Computed properties of TaZrTi2Si8 (Amm2)

TaZrTi2Si8 was derived from HfZrTi2Si8 (Amm2; itself made from TiSi2 by substitution) by replacing Hf by Ta.

How was it computed?
The geometry is from r2SCAN (our DFT code, 500 eV cutoff) under symmetry constraints. Values from PBEsol (our DFT code) and the machine-learned potential PET-MAD-S 1.6 follow a separate relaxation.

Computing times, on virtual CPUs of a shared Intel Xeon (Granite Rapids) server
Method | k-points | One run
r2SCAN (our DFT code) | 9×5×9 | 3.1 min on 2 CPUs
r2SCAN (VASP) | 9×5×9 | not given
PBEsol (our DFT code) | 9×5×9 | 2.4 min on 1 CPU
r2SCAN+SOC (our DFT code) | 9×5×9 | 11 min on 2 CPUs
PET-MAD-S 1.6 | n/a | under 1 s on 1 CPU
One run is the wall time to compute the 12-atom cell from scratch, at fixed geometry with those k-points, plus any analysis of its bands, orbitals and charges, which differs between methods.

The density of states is a broadened average over interpolated bands, and can be 20% or more from the value at the Fermi level itself.

Where are the atoms?
data_TaZrTi2Si8
_symmetry_space_group_name_H-M 'Amm2'
_symmetry_Int_Tables_number 38
_cell_length_a 7.192
_cell_length_b 3.565
_cell_length_c 13.973
_cell_angle_alpha 90
_cell_angle_beta 90
_cell_angle_gamma 90
loop_
_atom_site_label
_atom_site_fract_x
_atom_site_fract_y
_atom_site_fract_z
Si1 0.2581 0 0.5497
Si2 0.5 0 0.4325
Si3 0.2518 0 0.255
Si4 0.5 0 0.7544
Si5 0 0 0.4393
Si6 0 0 0.757
Ti1 0.2517 0 0.8964
Zr1 0 0 0.1051
Ta1 0.5 0 0.1096

What does the calculation predict?
Property | r2SCAN | PBEsol | PET-MAD-S 1.6
Formation energy (eV/atom) | −0.501 | −0.616 | −0.521
Volume per atom (Å³) | 14.93 | 14.66 | 14.85
Bulk modulus (GPa) | n/a | n/a | 136
Density of states within 0.4 eV of E_F (states/eV per atom) | 0.32 | 0.34 | n/a

It has no band gap in r2SCAN.

What is known of its stability?
At 0 K, PET-MAD-S 1.6 finds no imaginary vibration in a supercell of 24 atoms.